Computed properties of Ta2WO8 (Cm)

This crystal was modelled from V2WO8 (Cm) by replacing V by Ta.

Method
Our DFT code relaxed the cell in r2SCAN, with our DFT code's soft PAW datasets, plane waves to 500 eV, Gaussian smearing of 0.02 eV. That geometry also served for the hybrid HSE06 (our DFT code). A copy was also relaxed with PBEsol (our DFT code).

Computing times, on virtual CPUs of a shared AMD EPYC server
Method | k-points | One run
r2SCAN (our DFT code) | 7×6×7 | 2.2 min on 1 CPU
PBEsol (our DFT code) | 7×6×7 | 93 s on 1 CPU
LAK (VASP) | 7×6×7 | not given
MS-PBEl (VASP) | 7×6×7 | not given
HSE06 (our DFT code) | 4×3×4 | 1.7 min on 1 CPU
r2SCAN0 (our DFT code) | 4×3×4 | 1.9 min on 2 CPUs
HSE06+BSE (VASP) | 7×7×7 | not given
One run is the wall time to compute the 11-atom cell from scratch, at fixed geometry with those k-points, plus any analysis of its bands, orbitals and charges, which differs between methods. The time of a method with +BSE in its name includes its semilocal bands and screening, but not the run whose gap it borrows.

Spin-orbit coupling is left out of the properties listed below, though the crystal holds W.

Structure
data_Ta2WO8
_symmetry_space_group_name_H-M 'Cm'
_symmetry_Int_Tables_number 8
_cell_length_a 20.605
_cell_length_b 3.794
_cell_length_c 3.89
_cell_angle_alpha 90
_cell_angle_beta 90.24
_cell_angle_gamma 90
loop_
_atom_site_label
_atom_site_fract_x
_atom_site_fract_y
_atom_site_fract_z
O1 0.0058 0 0.3945
O2 0.0984 0 0.9043
O3 0.1899 0 0.4188
O4 0.2813 0 0.9096
O5 0.3743 0 0.4116
O6 0.48 0 0.9012
O7 0.6899 0 0.9199
O8 0.9 0 0.9051
Ta1 0.0065 0 0.8708
Ta2 0.3733 0 0.9332
W1 0.1898 0 0.9685

Stability
At 0 K, r2SCAN finds it unstable, with imaginary vibration at the zone centre (down to 186i cm⁻¹). The machine-learned potential MACE-MPA-0 relaxes the crystal into a higher symmetry, or very nearly so.

Properties
Method | Band gap (eV) | Formation energy (eV/atom) | Volume per atom (Å³) | Harmonic-mean electron mass (m_e)
r2SCAN | 2.12 | −2.794 | 13.82 | 0.840
HSE06 | 3.01 | n/a | n/a | n/a
PBEsol | 1.56 | −2.633 | 13.79 | n/a

In r2SCAN the gap is indirect; the valence edge is mainly O p; the conduction edge is mainly W d and O p. In VASP, PBEsol gives a band gap of 1.34 eV (while in our DFT code it gives 1.56 eV). r2SCAN0 typically makes a semiconductor's gap 0.7 eV too wide. The hybrid r2SCAN0 in our DFT code disagrees on the band gap, giving 4.01 eV. Excitons were added by the Bethe-Salpeter equation (HSE06+BSE, in VASP), on r2SCAN bands moved rigidly to the gap of HSE06. In tests, such excitons' binding energies lay 10 to 90% above those of published calculations. The ions are held still. In a polar crystal their screening weakens the real binding, at times severalfold if it is well under 1 eV. The equation's k-mesh and limited bands can put its refractive index 5% off, or 10% near the absorption edge. HSE06's gap is often 1 to 3 eV too narrow in a wide-gap crystal, and about 1 eV in a thin film, which puts the excitons too low by as much, and an index up to 15% too high. In HSE06+BSE, the lowest direct exciton's binding energy is 0.61 eV and the mean refractive index at 589 nm is 2.35. The binding energy counts from the smallest direct gap, and that exciton is dark or weak.